Computed properties of Fe2PtPdSiGe (P4mm)

This crystal was modelled from Fe2PtPdSi2 (P4mm) by making a 1 + 1 superlattice of Si and Ge (001) planes.

Method
We optimised the atoms and lattice with plane-wave PBEsol in VASP, keeping the symmetry. We then ran rSCAN (GPAW) on the result. For comparison we relaxed it with the machine-learned potential PET-OMat-S.

Computing times, on virtual CPUs of a shared AMD EPYC server
Method | k-points | One run
PBEsol (VASP) | 10×10×6 | not given
rSCAN (GPAW) | 10×10×6 | 3.7 min on 8 CPUs
MS0 (VASP) | 10×10×6 | not given
PET-OMat-S | n/a | under 1 s on 1 CPU
PBEsol+DMFT (w2dynamics) | 10×10×6 | not given
One run is the wall time to compute the 6-atom cell from scratch, at fixed geometry with those k-points, plus any analysis of its bands, orbitals and charges, which differs between methods. DMFT's k-points and times are for primitive cells, which can have fewer atoms, and one run covers its bands and all the iterations of its loop.

The anisotropy is the energy with the spins across an axis, as a mean over such directions, less that with them along it. Here that axis is the crystal's main axis of symmetry. It is the spin-orbit part alone, with no dipolar or shape energy, for a perfectly ordered crystal at 0 K, from the magnetic force theorem on a finer k-mesh than the one listed (in the first method, 18×18×10). In tests on 17 metals, PBEsol gave the measured sign for 16, but came within a factor of two for only 10. Bulk Fe2PtPdSiGe (1 + 1 superlattice) was computed with parallel spins. At its relaxed geometry under PBEsol, the lower of two antiparallel starts ends about 20 meV per magnetic atom higher, and no other order was tried.

Properties
Property | Method and value
Formation energy (eV/atom) | PBEsol gives −0.380, PET-OMat-S gives −0.344
Spin moment per atom (μB) | PBEsol gives 0.61, rSCAN gives 0.66
Volume per atom (Å³) | PBEsol gives 13.19, PET-OMat-S gives 13.72
Magnetocrystalline anisotropy (positive for an easy axis), in meV/atom | PBEsol gives 0.240

It has no band gap in PBEsol, and the states at the Fermi level are mainly Fe d. Dynamical mean-field theory (PBEsol+DMFT in w2dynamics; U = 6.6 eV and J = 0.82 eV on Fe d; U = 5.1 eV and J = 0.7 eV on Pd d) describes the paramagnet at 600 K. Such results depend on U and J. The paramagnet is a metal whose quasiparticles are damped, so its mass enhancement is rough. It has a mass enhancement of 3.4 and unscreened d moments of up to 1.5 μB.

Stability
At 0 K, PET-OMat-S finds no imaginary vibration in a supercell of 48 atoms.

Structure
The crystal is tetragonal, P4mm (No. 99), with a = 3.560 Å, c = 6.245 Å. Its sites are Ge 1a (0, 0, 0.748); Si 1b (1/2, 1/2, 0.252); Fe 2c (0, 1/2, 0.007); Pd 1a (0, 0, 0.356); Pt 1b (1/2, 1/2, 0.633).